Relaxed structures: In3Al3As5Sb

One point defect at a time was put into In3Al3As5Sb: Al vacancy (next to 1 As and 3 Sb); As vacancy (site 3 of 5). The perfect cell has 36 atoms. Its lattice was held, and the atoms relaxed.

In3Al3As5Sb (P3m1), relaxed in r2SCAN (VASP):
{"group": "P3m1", "cell": {"a": 4.225, "c": 20.724}, "sites": [["Al", "1a", 0, 0, 0.3736], ["Al", "1a", 0, 0, 0.8722], ["Al", "1b", "1/3", "2/3", 0.0477], ["As", "1a", 0, 0, 0.4918], ["As", "1b", "1/3", "2/3", 0.1657], ["As", "1b", "1/3", "2/3", 0.664], ["As", "1c", "2/3", "1/3", 0.3391], ["As", "1c", "2/3", "1/3", 0.8374], ["In", "1b", "1/3", "2/3", 0.5371], ["In", "1c", "2/3", "1/3", 0.2112], ["In", "1c", "2/3", "1/3", 0.7093], ["Sb", "1a", 0, 0, 0.001]]}

In3Al3As5Sb (P3m1), relaxed in PBEsol (VASP):
{"group": "P3m1", "cell": {"a": 4.219, "c": 20.67}, "sites": [["Al", "1a", 0, 0, 0.1281], ["Al", "1a", 0, 0, 0.6265], ["Al", "1b", "1/3", "2/3", 0.9523], ["As", "1a", 0, 0, 0.5079], ["As", "1b", "1/3", "2/3", 0.336], ["As", "1b", "1/3", "2/3", 0.8339], ["As", "1c", "2/3", "1/3", 0.1629], ["As", "1c", "2/3", "1/3", 0.6609], ["In", "1b", "1/3", "2/3", 0.4629], ["In", "1c", "2/3", "1/3", 0.2908], ["In", "1c", "2/3", "1/3", 0.7887], ["Sb", "1a", 0, 0, 0.9992]]}

A neutral Al vacancy (next to 1 As and 3 Sb) in In3Al3As5Sb (P3m1), 36-atom cell, relaxed in r2SCAN (VASP):
{"group": "P31m", "cell": {"a": 7.318, "c": 20.724}, "sites": [["Al", "2b", "1/3", "2/3", 0.0465], ["Al", "3c", 0, 0.3302, 0.8765], ["Al", "3c", 0, 0.333, 0.3716], ["As", "1a", 0, 0, 0.1498], ["As", "1a", 0, 0, 0.6656], ["As", "2b", "1/3", "2/3", 0.165], ["As", "2b", "1/3", "2/3", 0.6649], ["As", "3c", 0, 0.3335, 0.4911], ["As", "3c", 0, 0.6649, 0.8402], ["As", "3c", 0, 0.6677, 0.3367], ["In", "1a", 0, 0, 0.5373], ["In", "2b", "1/3", "2/3", 0.5371], ["In", "3c", 0, 0.6657, 0.7114], ["In", "3c", 0, 0.6797, 0.2068], ["Sb", "3c", 0, 0.2895, 0.0066]]}

A neutral Al vacancy (next to 1 As and 3 Sb) in In3Al3As5Sb (P3m1), 36-atom cell, relaxed in PBEsol (VASP):
{"group": "P31m", "cell": {"a": 7.308, "c": 20.67}, "sites": [["Al", "2b", "1/3", "2/3", 0.0456], ["Al", "3c", 0, 0.6668, 0.3708], ["Al", "3c", 0, 0.6702, 0.8781], ["As", "1a", 0, 0, 0.1433], ["As", "1a", 0, 0, 0.6663], ["As", "2b", "1/3", "2/3", 0.1646], ["As", "2b", "1/3", "2/3", 0.6654], ["As", "3c", 0, 0.3316, 0.3354], ["As", "3c", 0, 0.3355, 0.8413], ["As", "3c", 0, 0.6664, 0.4911], ["In", "1a", 0, 0, 0.5376], ["In", "2b", "1/3", "2/3", 0.5373], ["In", "3c", 0, 0.3168, 0.2053], ["In", "3c", 0, 0.3345, 0.7123], ["Sb", "3c", 0, 0.7178, 0.0087]]}

A neutral As vacancy (site 3 of 5) in In3Al3As5Sb (P3m1), 36-atom cell, spin-polarized, relaxed in r2SCAN (VASP):
{"group": "P31m", "cell": {"a": 7.318, "c": 20.724}, "sites": [["Al", "1a", 0, 0, 0.3742], ["Al", "1a", 0, 0, 0.8705], ["Al", "2b", "1/3", "2/3", 0.3803], ["Al", "2b", "1/3", "2/3", 0.871], ["Al", "3c", 0, 0.6664, 0.0486], ["As", "2b", "1/3", "2/3", 0.4972], ["As", "3c", 0, 0.3325, 0.3433], ["As", "3c", 0, 0.3345, 0.8355], ["As", "3c", 0, 0.6653, 0.1677], ["As", "3c", 0, 0.6693, 0.6594], ["In", "3c", 0, 0.331, 0.2138], ["In", "3c", 0, 0.3324, 0.7058], ["In", "3c", 0, 0.7176, 0.5302], ["Sb", "1a", 0, 0, 0.0011], ["Sb", "2b", "1/3", "2/3", 0.0012]]}

A neutral As vacancy (site 3 of 5) in In3Al3As5Sb (P3m1), 36-atom cell, spin-polarized, relaxed in PBEsol (VASP):
{"group": "P31m", "cell": {"a": 7.308, "c": 20.67}, "sites": [["Al", "1a", 0, 0, 0.3802], ["Al", "1a", 0, 0, 0.87], ["Al", "2b", "1/3", "2/3", 0.3802], ["Al", "2b", "1/3", "2/3", 0.8705], ["Al", "3c", 0, 0.3337, 0.0489], ["As", "2b", "1/3", "2/3", 0.4978], ["As", "3c", 0, 0.3311, 0.6579], ["As", "3c", 0, 0.3357, 0.1686], ["As", "3c", 0, 0.6653, 0.8345], ["As", "3c", 0, 0.6686, 0.3443], ["In", "3c", 0, 0.2799, 0.5287], ["In", "3c", 0, 0.6686, 0.7048], ["In", "3c", 0, 0.6704, 0.2149], ["Sb", "1a", 0, 0, 0.0009], ["Sb", "2b", "1/3", "2/3", 0.0009]]}
